In6Al2N5As3 (Cm)

This crystal was built from In6Al2P5As3 (Cm; itself made from InP by substitution) by replacing P by N.

How was it computed?
We optimised the atoms and lattice with plane-wave r2SCAN, keeping the symmetry. For comparison we relaxed it with the hybrid HSE06 and PBEsol.

Computing times, on virtual CPUs of a shared AMD EPYC server
Method | k-points | One run
r2SCAN | 8×8×2 | 3.2 min on 1 CPU
PBEsol | 8×8×2 | 2.1 min on 1 CPU
HSE06 | 8×8×2 | 2.2 min on 8 CPUs
One run is the wall time to compute the 16-atom cell from scratch, at fixed geometry with those k-points, plus any analysis of its bands, orbitals and charges, which differs between methods.

HSE06 tends to make a metal's bands too wide and its moments too large, so a GGA is often nearer to measurement. The density of states is a broadened average over interpolated bands, and can be 20% or more from the value at the Fermi level itself.

What does the calculation predict?
Property | Method and value
Formation energy (eV/atom) | r2SCAN gives −0.236, HSE06 gives −0.116, PBEsol gives −0.123
Volume per atom (Å³) | r2SCAN gives 17.98, HSE06 gives 17.87, PBEsol gives 17.83
Density of states within 0.4 eV of E_F (states/eV per atom) | r2SCAN gives 0.08, HSE06 gives 0.06, PBEsol gives 0.13
Highest phonon at Γ (cm⁻¹) | r2SCAN gives 663, PBEsol gives 654

It has no band gap in r2SCAN. It has none in HSE06 either.

What is known of its stability?
At 0 K, r2SCAN finds no imaginary vibration at the zone centre.

Where are the atoms?
data_In6Al2N5As3
_symmetry_space_group_name_H-M 'Cm'
_symmetry_Int_Tables_number 8
_cell_length_a 12.474
_cell_length_b 3.625
_cell_length_c 13.014
_cell_angle_alpha 90
_cell_angle_beta 102.14
_cell_angle_gamma 90
loop_
_atom_site_label
_atom_site_fract_x
_atom_site_fract_y
_atom_site_fract_z
Al1 0.5138 0 0.2236
Al2 0.205 0 0.3384
N1 0.6652 0 0.2803
N2 0.6933 0 0.7836
N3 0.4412 0 0.903
N4 0.9663 0 0.1654
N5 0.9435 0 0.6738
As1 0.1781 0 0.5177
As2 0.2008 0 0.0405
As3 0.4059 0 0.3693
In1 0.9879 0 0.9983
In2 0.9717 0 0.5148
In3 0.7647 0 0.6464
In4 0.5128 0 0.7603
In5 0.2626 0 0.865
In6 0.7872 0 0.1697